Relaxed structures: GeIn2Te4

The amount of Br in GeIn2Te4 was varied, by putting it in place of one Te atom (next to 3 Ge and 3 In) in cells of 28 and 7 atoms. In each cell the atoms and the lattice relaxed.

Br substituting for Te (next to 3 Ge and 3 In) in GeIn2Te4 (R3m), 6.25% Br, relaxed in r2SCAN+rVV10 (VASP):
{"group": "R3m", "cell": {"a": 8.421, "c": 41.296}, "sites": [["Br", "3a", 0, 0, 0.2953], ["Ge", "3a", 0, 0, 0.5726], ["Ge", "9b", 0.0067, 0.5033, 0.5721], ["In", "3a", 0, 0, 0.4247], ["In", "3a", 0, 0, 0.9978], ["In", "9b", 0.0006, 0.5003, 0.4263], ["In", "9b", 0.1723, 0.3445, 0.3329], ["Te", "3a", 0, 0, 0.1289], ["Te", "3a", 0, 0, 0.7115], ["Te", "3a", 0, 0, 0.8704], ["Te", "9b", 0.0026, 0.5013, 0.1289], ["Te", "9b", 0.1668, 0.3336, 0.6251], ["Te", "9b", 0.167, 0.3339, 0.2052], ["Te", "9b", 0.1674, 0.3348, 0.0423]]}

Br substituting for Te (next to 3 Ge and 3 In) in GeIn2Te4 (R3m), 6.25% Br, relaxed in rev-vdW-DF2 (VASP):
{"group": "R3m", "cell": {"a": 8.487, "c": 40.681}, "sites": [["Br", "3a", 0, 0, 0.7068], ["Ge", "3a", 0, 0, 0.4288], ["Ge", "9b", 0.1699, 0.3397, 0.7623], ["In", "3a", 0, 0, 0.0021], ["In", "3a", 0, 0, 0.5738], ["In", "9b", 0.0112, 0.5056, 0.0005], ["In", "9b", 0.1668, 0.3337, 0.9056], ["Te", "3a", 0, 0, 0.1316], ["Te", "3a", 0, 0, 0.2877], ["Te", "3a", 0, 0, 0.8683], ["Te", "9b", 0.0001, 0.5, 0.1303], ["Te", "9b", 0.0008, 0.5004, 0.7097], ["Te", "9b", 0.0013, 0.5007, 0.2902], ["Te", "9b", 0.168, 0.336, 0.2017]]}

Br substituting for Te (next to 3 Ge and 3 In) in GeIn2Te4 (R3m), 25% Br, relaxed in r2SCAN+rVV10 (VASP):
7
Lattice="-4.198 0 0 2.099 -3.6356 0 2.099 1.2119 14.1515" pbc="T T T"
In 0 0 0.125
Te 0 -2.424 1.841
In -2.099 -1.212 3.929
Te 0 0 5.431
Te 0 -2.424 8.588
Ge 2.099 -1.212 10.012
Br 0 0 12.528

Br substituting for Te (next to 3 Ge and 3 In) in GeIn2Te4 (R3m), 25% Br, relaxed in rev-vdW-DF2 (VASP):
7
Lattice="-4.2455 0 0 2.1228 -3.6767 0 2.1228 1.2256 13.7615" pbc="T T T"
In 0 0 0.079
Te 0 -2.451 1.859
In -2.123 -1.226 3.881
Te 0 0 5.419
Te 0 -2.451 8.295
Ge 2.123 -1.226 9.728
Br 0 0 12.023
